Relaxed structures: MoGe2

In MoGe2, every Mo atom was replaced by Nb, Ta or W. Each began in the structure of MoGe2, and the atoms and the lattice relaxed within its symmetry.

MoGe2 (I4/mmm), relaxed in MS2 (VASP):
{"group": "I4/mmm", "cell": {"a": 3.297, "c": 8.165}, "sites": [["Ge", "4e", 0, 0, 0.338], ["Mo", "2a", 0, 0, 0]]}

NbGe2 (I4/mmm), relaxed in MS2 (VASP):
{"group": "I4/mmm", "cell": {"a": 3.352, "c": 8.469}, "sites": [["Ge", "4e", 0, 0, 0.3352], ["Nb", "2a", 0, 0, 0]]}

TaGe2 (I4/mmm), relaxed in PBEsol (VASP):
{"group": "I4/mmm", "cell": {"a": 3.36, "c": 8.445}, "sites": [["Ge", "4e", 0, 0, 0.3359], ["Ta", "2a", 0, 0, 0]]}

TaGe2 (I4/mmm), held on the lattice of MoGe2, relaxed in PBEsol (VASP):
{"group": "I4/mmm", "cell": {"a": 3.299, "c": 8.191}, "sites": [["Ge", "4e", 0, 0, 0.3347], ["Ta", "2a", 0, 0, 0]]}
